Relaxed structures: SnSiO4

The amount of N in strained SnSiO4 was varied, by putting it in place of one O atom (4-fold site) in cells of 48, 24 and 12 atoms. In each cell the atoms and the lattice normal to the strained plane relaxed.

SnSiO4 (Cmmm), under +3% of biaxial strain in the (010) plane ({110} on the underlying tetragonal axes), relaxed in PBE (VASP):
{"group": "Cmmm", "cell": {"a": 6.468, "b": 6.519, "c": 3.067}, "sites": [["O", "4h", 0.1762, 0, 0.5], ["O", "4i", 0, 0.2808, 0], ["Si", "2a", 0, 0, 0], ["Sn", "2c", 0, 0.5, 0.5]]}

N substituting for O (4-fold site) in SnSiO4 (Cmmm), under +3% of biaxial strain in the (010) plane ({110} on the underlying tetragonal axes), 3.12% N, spin-polarized, relaxed in PBE (VASP):
{"group": "Fmm2", "cell": {"a": 12.266, "b": 13.039, "c": 12.961}, "sites": [["N", "4a", 0, 0, 0.0371], ["O", "4a", 0, 0, 0.2157], ["O", "4a", 0, 0, 0.5369], ["O", "4a", 0, 0, 0.7123], ["O", "8b", 0.25, 0.25, 0.2865], ["O", "8b", 0.25, 0.25, 0.463], ["O", "8c", 0, 0.2493, 0.9633], ["O", "8c", 0, 0.2499, 0.287], ["O", "8d", 0.2476, 0, 0.5374], ["O", "8d", 0.249, 0, 0.2133], ["O", "16e", 0.1247, 0.1407, 0.1247], ["O", "16e", 0.1251, 0.1099, 0.3756], ["O", "16e", 0.1251, 0.1402, 0.6253], ["O", "16e", 0.1258, 0.1101, 0.8737], ["Si", "8d", 0.125, 0, 0.6239], ["Si", "8d", 0.127, 0, 0.1264], ["Si", "16e", 0.1253, 0.2499, 0.8748], ["Sn", "4a", 0, 0, 0.3754], ["Sn", "4a", 0, 0, 0.873], ["Sn", "8b", 0.25, 0.25, 0.1247], ["Sn", "8c", 0, 0.249, 0.6254], ["Sn", "8d", 0.2498, 0, 0.3755]]}

N substituting for O (4-fold site) in SnSiO4 (Cmmm), under +3% of biaxial strain in the (010) plane ({110} on the underlying tetragonal axes), 6.25% N, spin-polarized, relaxed in PBE (VASP):
{"group": "Imm2", "cell": {"a": 6.519, "b": 12.266, "c": 6.493}, "sites": [["N", "2b", 0, 0.5, 0.8251], ["O", "2a", 0, 0, 0.1759], ["O", "2a", 0, 0, 0.8232], ["O", "2b", 0, 0.5, 0.1811], ["O", "4d", 0, 0.2483, 0.824], ["O", "4d", 0, 0.2516, 0.1764], ["O", "8e", 0.2185, 0.1249, 0.4987], ["O", "8e", 0.2211, 0.3742, 0.5], ["Si", "4d", 0, 0.1249, 0.9979], ["Si", "4d", 0, 0.3724, 0.002], ["Sn", "2a", 0, 0, 0.5001], ["Sn", "2b", 0, 0.5, 0.4983], ["Sn", "4d", 0, 0.2506, 0.5004]]}

N substituting for O (4-fold site) in SnSiO4 (Cmmm), under +3% of biaxial strain in the (010) plane ({110} on the underlying tetragonal axes), 12.5% N, spin-polarized, relaxed in PBE (VASP):
12
Lattice="3.2597 -3.0666 -3.2581 -3.2597 -3.0666 3.2581 -3.2597 -3.0666 -3.2581" pbc="T T T"
Si -3.26 -6.114 -3.257
O -1.437 -6.148 -3.269
Sn 0 -4.6 -3.284
Si -3.26 -3.085 -3.257
O -3.26 -7.666 -2.086
O -3.26 -4.6 -2.101
N 0 -4.6 -1.153
O 0 -1.533 -1.132
O -4.697 -6.118 -0.011
O -1.823 -6.118 -0.011
Sn -3.26 -4.6 0.025
O -1.823 -3.081 -0.011
